Relaxed structures: SnSiO4

The amount of N in SnSiO4 was varied, by putting it in place of one O atom (site 2 of 6) in cells of 36 and 18 atoms. In each cell the atoms and the lattice relaxed.

SnSiO4 (P2), relaxed in PBE (Quantum ESPRESSO):
{"group": "P2", "cell": {"a": 5.848, "b": 5.133, "c": 9.478, "beta": 91.55}, "sites": [["O", "2e", 0.0768, 0.2311, 0.3695], ["O", "2e", 0.1725, 0.7889, 0.8723], ["O", "2e", 0.2119, 0.3457, 0.1057], ["O", "2e", 0.2198, 0.8564, 0.5426], ["O", "2e", 0.3475, 0.9126, 0.2306], ["O", "2e", 0.4819, 0.3664, 0.6802], ["Si", "1b", 0, 0.0418, 0.5], ["Si", "2e", 0.2863, 0.2193, 0.2566], ["Sn", "1a", 0, 0.5714, 0], ["Sn", "2e", 0.3731, 0.723, 0.7143]]}

N substituting for O (site 2 of 6) in SnSiO4 (P2), 4.17% N, spin-polarized, relaxed in PBE (Quantum ESPRESSO):
36
Lattice="-5.5796 -5.668 0.3722 5.5349 -5.6179 -0.4472 -0.6421 5.7135 9.0847" pbc="T T T"
Sn -0.013 -8.711 -0.016
Sn -0.021 -3.01 -0.012
O -1.349 -7.454 0.672
O -1.34 -1.792 0.751
O 2.86 -5.594 1.486
O 0.419 -4.009 1.6
O -2.711 -5.623 1.863
Si -1.829 -6.961 2.137
O -5.117 -3.985 2.103
Si -1.792 -1.316 2.229
Sn 2.11 -4.197 2.609
O 2.874 -2.394 2.602
O -0.543 -6.556 3.124
Sn -3.42 -4.261 3.089
O -2.665 -2.422 3.056
O -0.52 -0.887 3.201
O 1.051 -4.7 4.316
Si -0.318 -5.644 4.445
O 1.034 0.932 4.416
Si -0.356 0.023 4.538
N -1.826 -4.683 4.614
O -1.777 0.929 4.688
O -0.165 -6.555 5.783
O 2.019 -2.349 5.839
O -0.212 -0.909 5.871
Sn -2.8 -4.229 6.435
O -3.498 -2.391 6.37
Sn -2.768 1.453 6.423
Si 1.122 -1.328 6.769
O 1.939 0.036 7.12
Si -4.404 -1.32 7.205
O -1.17 -4.098 7.548
O -3.585 0.057 7.497
O -1.123 1.669 7.486
O 0.776 -1.979 8.207
O 0.75 3.808 8.295

N substituting for O (site 2 of 6) in SnSiO4 (P2), 8.33% N, spin-polarized, relaxed in PBE (Quantum ESPRESSO):
18
Lattice="-0.0323 -5.6415 -0.05 -5.608 -0.0511 0.422 0.6883 -0.1269 -9.0932" pbc="T T T"
Sn -4.909 -3.19 -8.659
O -0.638 -1.896 -8.377
O -2.068 -0.146 -7.163
O -4.466 -4.098 -7
Si -1.131 -1.45 -6.9
O -1.962 -2.588 -6.072
Sn -2.778 -4.397 -6.005
O 0.135 -1.015 -5.909
N -1.206 -4.802 -4.453
O -3.947 -4.846 -4.336
Si -5.256 -0.155 -4.161
O -5.106 -1.077 -2.824
O -2.853 -2.461 -2.731
Sn -2.118 -4.285 -2.619
Si -3.785 -1.424 -1.869
O -3.036 -5.672 -1.607
O -0.511 -4.144 -1.485
O -4.18 -2.022 -0.421
